Computed properties of Y2In2SeS5 (P1)

This crystal was derived from YInSe3 (R3c) by replacing 83.3% of the Se by S in an ordered pattern.

How was it computed?
We optimised the atoms and lattice with plane-wave r2SCAN. We then ran the hybrid HSE06 on the result. For comparison we relaxed it with PBEsol.

Computing times, on virtual CPUs of a shared AMD EPYC server
Method | k-points | One run
r2SCAN | 5×5×5 | 3.2 min on 1 CPU
PBEsol | 5×5×5 | 2 min on 1 CPU
HSE06 | 3×3×3 | 77 s on 1 CPU
One run is the wall time to compute the 10-atom cell from scratch, at fixed geometry with those k-points, plus any analysis of its bands, orbitals and charges, which differs between methods.

The formation energy's elemental references include the S8 molecule.

Where are the atoms?
Triclinic, P1 (No. 1), with a = 6.798 Å, b = 6.832 Å, c = 7.164 Å, α = 117.4°, β = 90.0°, γ = 119.6°
S (0.088, 0.506, 0.196), (0.414, 0.106, 0.192), (0.693, 0.784, 0.197), (0.193, 0.109, 0.697), (0.596, 0.787, 0.696)
Se (0.913, 0.502, 0.700)
Y (0.007, 0.017, 0.009), (0.485, 0.988, 0.495)
In (0.784, 0.580, 0.381), (0.310, 0.587, 0.885)

What is known of its stability?
At 0 K, r2SCAN finds no imaginary vibration at the zone centre. Its r2SCAN energy of mixing from YInSe3 and YInS3 in the R3c structure is +4 meV/atom.

What does the calculation predict?
Property | r2SCAN | HSE06 | PBEsol
Band gap (eV) | 1.88 | 2.27 | 1.56
Formation energy (eV/atom) | −1.531 | n/a | −1.288
Volume per atom (Å³) | 24.54 | n/a | 23.97
Mean static permittivity | 18.7 | n/a | 19.8
Bulk modulus (GPa) | n/a | n/a | 71
Harmonic-mean electron mass (m_e) | 0.459 | n/a | 0.399

In r2SCAN the gap is nearly direct; the valence edge is mainly S p and Se p; the conduction edge is mainly In s and S p.